Relaxed structures: Hf4SiN2

One point defect at a time was put into Hf4SiN2: Si vacancy; Hf interstitial. The perfect cell has 42 atoms. Its lattice was held, and the atoms relaxed.

A neutral Si vacancy in Hf4SiN2 (Cmcm), 42-atom cell, relaxed in r2SCAN:
{"group": "Amm2", "cell": {"a": 11.282, "b": 10.104, "c": 10.809}, "sites": [["Hf", "2a", 0, 0, 0.7581], ["Hf", "2b", 0.5, 0, 0.9043], ["Hf", "4c", 0.1413, 0, 0.0661], ["Hf", "4c", 0.2418, 0, 0.3373], ["Hf", "4c", 0.3595, 0, 0.6003], ["Hf", "4d", 0, 0.1662, 0.258], ["Hf", "4e", 0.5, 0.1533, 0.4014], ["Hf", "8f", 0.1413, 0.1675, 0.5665], ["Hf", "8f", 0.2498, 0.1687, 0.8343], ["Hf", "8f", 0.3616, 0.1611, 0.1011], ["N", "4c", 0.1883, 0, 0.6997], ["N", "4c", 0.3133, 0, 0.9661], ["N", "8f", 0.1887, 0.167, 0.1996], ["N", "8f", 0.3135, 0.169, 0.4688], ["Si", "2a", 0, 0, 0.4414], ["Si", "4d", 0, 0.1671, 0.941], ["Si", "4e", 0.5, 0.1719, 0.7245]]}

A neutral Si vacancy in Hf4SiN2 (Cmcm), 42-atom cell, relaxed in PBEsol:
{"group": "Amm2", "cell": {"a": 11.243, "b": 10.043, "c": 10.725}, "sites": [["Hf", "2a", 0, 0, 0.7585], ["Hf", "2b", 0.5, 0, 0.9044], ["Hf", "4c", 0.1421, 0, 0.0672], ["Hf", "4c", 0.242, 0, 0.3373], ["Hf", "4c", 0.3588, 0, 0.5988], ["Hf", "4d", 0, 0.1663, 0.2577], ["Hf", "4e", 0.5, 0.153, 0.4006], ["Hf", "8f", 0.1421, 0.1674, 0.5682], ["Hf", "8f", 0.2501, 0.1685, 0.8341], ["Hf", "8f", 0.3614, 0.1619, 0.0998], ["N", "4c", 0.1882, 0, 0.6999], ["N", "4c", 0.3136, 0, 0.9666], ["N", "8f", 0.1889, 0.1667, 0.1997], ["N", "8f", 0.3136, 0.169, 0.4683], ["Si", "2a", 0, 0, 0.4427], ["Si", "4d", 0, 0.1673, 0.9427], ["Si", "4e", 0.5, 0.1711, 0.7232]]}

A neutral Hf interstitial in Hf4SiN2 (Cmcm), 42-atom cell, relaxed in r2SCAN:
43
Lattice="5.052 -5.4043 0 -5.052 -5.4043 0 0 0 -11.2825" pbc="T T T"
Hf -0.007 -10.787 -11.275
Hf 1.691 -5.382 -11.275
N 3.368 -6.868 -10.697
N -3.39 -6.778 -10.638
N 0.022 -6.778 -10.638
Hf -1.684 -8.154 -10.151
Hf 1.625 -8.29 -10.092
Hf 0.059 -2.886 -10.092
Si -0.128 -9.601 -8.694
Si 1.812 -4.197 -8.694
Hf 3.368 -6.523 -8.593
Hf -3.465 -6.026 -8.557
Hf 0.097 -6.026 -8.557
Si -1.684 -4.094 -8.462
Hf -1.684 -7.637 -7.177
Hf 1.554 -8.351 -6.878
Hf 0.13 -2.947 -6.878
Hf 3.368 -4.538 -6.741
N -3.457 -6.759 -6.364
N 0.089 -6.759 -6.364
N 3.368 -6.848 -6.292
Hf -1.684 -5.382 -5.553
Hf 1.481 -5.658 -5.249
Hf 0.203 -0.254 -5.249
N -3.38 -4.009 -4.912
N 0.012 -4.009 -4.912
N 3.368 -4.251 -4.652
Hf -0.119 -8.061 -4.454
Hf 1.803 -2.657 -4.454
Hf -1.684 -2.617 -4.402
Si 1.624 -6.712 -2.835
Si -1.684 -6.558 -2.836
Hf -3.384 -4.603 -2.763
Hf 0.016 -4.603 -2.763
Si 0.06 -1.307 -2.835
Hf 3.368 -4.794 -2.675
Hf -0.041 -7.925 -1.259
Hf 1.725 -2.521 -1.259
Hf -1.684 -2.549 -1.249
N -3.393 -3.947 -0.697
N 0.025 -3.947 -0.697
N 3.368 -3.948 -0.67
Hf -1.684 -5.36 -0.021

A neutral Hf interstitial in Hf4SiN2 (Cmcm), 42-atom cell, relaxed in PBEsol:
43
Lattice="5.0213 -5.3626 0 -5.0213 -5.3626 0 0 0 -11.2433" pbc="T T T"
Hf -0.009 -10.701 -11.238
Hf 1.683 -5.338 -11.238
N 3.348 -6.812 -10.662
N -3.369 -6.72 -10.595
N 0.022 -6.72 -10.595
Hf 1.617 -8.211 -10.065
Hf -1.674 -8.069 -10.123
Hf 0.056 -2.848 -10.065
Si -0.129 -9.509 -8.663
Si 1.802 -4.146 -8.663
Hf 3.348 -6.476 -8.563
Hf -3.454 -5.979 -8.515
Hf 0.106 -5.979 -8.515
Si -1.674 -4.056 -8.439
Hf -1.674 -7.58 -7.167
Hf 1.554 -8.279 -6.847
Hf 0.12 -2.916 -6.847
Hf 3.348 -4.518 -6.717
N 3.348 -6.8 -6.275
N -3.42 -6.708 -6.335
N 0.073 -6.708 -6.335
Hf -1.674 -5.337 -5.537
Hf 1.476 -5.615 -5.228
Hf 0.198 -0.253 -5.228
N -3.362 -3.98 -4.892
N 0.015 -3.98 -4.892
N 3.348 -4.223 -4.639
Hf -0.119 -8.013 -4.448
Hf 1.793 -2.65 -4.448
Hf -1.674 -2.609 -4.392
Si 1.613 -6.672 -2.826
Si -1.674 -6.52 -2.835
Hf -3.366 -4.565 -2.753
Hf 0.019 -4.565 -2.753
Si 0.061 -1.31 -2.826
Hf 3.348 -4.759 -2.661
Hf -0.04 -7.873 -1.249
Hf -1.674 -2.544 -1.241
Hf 1.714 -2.511 -1.249
N -3.374 -3.916 -0.695
N 0.027 -3.916 -0.695
N 3.348 -3.915 -0.667
Hf -1.674 -5.311 -0.015
